Crystal record: Zr3TeSe5 (P31m)

Zr3TeSe5 was modelled from TiTe2 (P-3m1) by replacing 83.3% of the Te by Se in an ordered pattern, then replacing Ti by Zr.

Our DFT code relaxed the cell in r2SCAN+D3(BJ), with our DFT code's soft PAW datasets, plane waves to 500 eV, Gaussian smearing of 0.1 eV. That geometry also served for the hybrid HSE12s (our DFT code). A copy was also relaxed with the hybrid HSE06+D3(BJ) (our DFT code) and rVV10 (our DFT code).

Computing times, on virtual CPUs of a shared AMD EPYC server
Method | k-points | One run
r2SCAN+D3(BJ) (our DFT code) | 5×6×6 | 98 s on 1 CPU
rVV10 (our DFT code) | 5×6×6 | 51 s on 1 CPU
r2SCAN (GPAW) | 5×6×6 | not given
HSE12s (our DFT code) | 3×3×3 | 69 s on 2 CPUs
HSE06+D3(BJ) (our DFT code) | 5×6×6 | 2 min on 8 CPUs
One run is the wall time to compute the 9-atom cell from scratch, at fixed geometry with those k-points, plus any analysis of its bands, orbitals and charges, which differs between methods.

Spin-orbit coupling is left out of the properties listed below, though the crystal holds Te. HSE06+D3(BJ) (our DFT code): In tests on layered crystals, this functional made a layer's own lattice about 1% too small, and put the layers about 3% too close. HSE12s is a refit of the screened hybrid HSE06, with more exact exchange of half the range.

Band gap (eV): r2SCAN+D3(BJ) gives 0.46, HSE06+D3(BJ) gives 0.35, rVV10 gives 0.13, HSE12s gives 0.77
Formation energy (eV/atom): r2SCAN+D3(BJ) gives −1.486, HSE06+D3(BJ) gives −1.453, rVV10 gives −1.230
Volume per atom (Å³): r2SCAN+D3(BJ) gives 26.67, HSE06+D3(BJ) gives 24.66, rVV10 gives 27.17
Bulk modulus (GPa): rVV10 gives 33
Shear modulus (GPa): rVV10 gives 21
Highest phonon at Γ (cm⁻¹): r2SCAN+D3(BJ) gives 247, HSE06+D3(BJ) gives 264, rVV10 gives 230

In r2SCAN+D3(BJ) the gap is indirect; the valence edge is mainly Se p and Te p; the conduction edge is mainly Zr d. The tight-binding model GFN1-xTB has no result, as it relaxes the crystal to another structure.

At 0 K, r2SCAN+D3(BJ) finds no imaginary vibration at the zone centre.

Trigonal, P31m (No. 157), with a = 6.616 Å, c = 6.333 Å
Zr 3c (0, 0.6616, 0.007)
Se 3c (0, 0.3301, 0.249), 2b (1/3, 2/3, 0.758)
Te 1a (0, 0, 0.716)